Computed properties of W3CrO12 (P4/mmm)

W3CrO12 was derived from W3MoO12 (P4/mmm; itself made from WO3 by substitution) by replacing Mo by Cr.

How was it computed?
PBEsol: plane-wave DFT (VASP), gave the structure
SevenNet-l3i5: machine-learned potential, relaxed for itself

Computing times, on virtual CPUs of a shared server
Method | k-points | One run
PBEsol (VASP) | 4×4×9 | 3.2 min on 2 CPUs
LAK (VASP) | 4×4×9 | 4.2 min on 4 CPUs
SevenNet-l3i5 | n/a | 1.1 s on 1 CPU
One run is the wall time to compute the 16-atom cell from scratch, at fixed geometry with those k-points, plus any analysis of its bands, orbitals and charges, which differs between methods.

A machine-learned potential finds that this structure, once disturbed, distorts and gains at least 56 meV per atom. The density of states is a broadened average over interpolated bands, and can be 20% or more from the value at the Fermi level itself. The properties listed below are for a state with no moment on Cr.

Where are the atoms?
data_W3CrO12
_symmetry_space_group_name_H-M 'P4/mmm'
_symmetry_Int_Tables_number 123
_cell_length_a 7.515
_cell_length_b 7.515
_cell_length_c 3.774
_cell_angle_alpha 90
_cell_angle_beta 90
_cell_angle_gamma 90
loop_
_atom_site_label
_atom_site_fract_x
_atom_site_fract_y
_atom_site_fract_z
O1 0 0.2433 0
O2 0 0.5 0.5
O3 0.2499 0.5 0
O4 0 0 0.5
O5 0.5 0.5 0.5
Cr1 0 0 0
W1 0 0.5 0
W2 0.5 0.5 0

What does the calculation predict?
Formation energy (eV/atom): PBEsol gives −1.934
Volume per atom (Å³): PBEsol gives 13.32, SevenNet-l3i5 gives 14.09
Bulk modulus (GPa): SevenNet-l3i5 gives 159
Density of states within 0.4 eV of E_F (states/eV per atom): PBEsol gives 0.29

It has no band gap in PBEsol, and the states at the Fermi level are mainly O p and Cr d.

What is known of its stability?
At 0 K, SevenNet-l3i5 finds it unstable, with imaginary vibration at the zone centre (down to 457i cm⁻¹).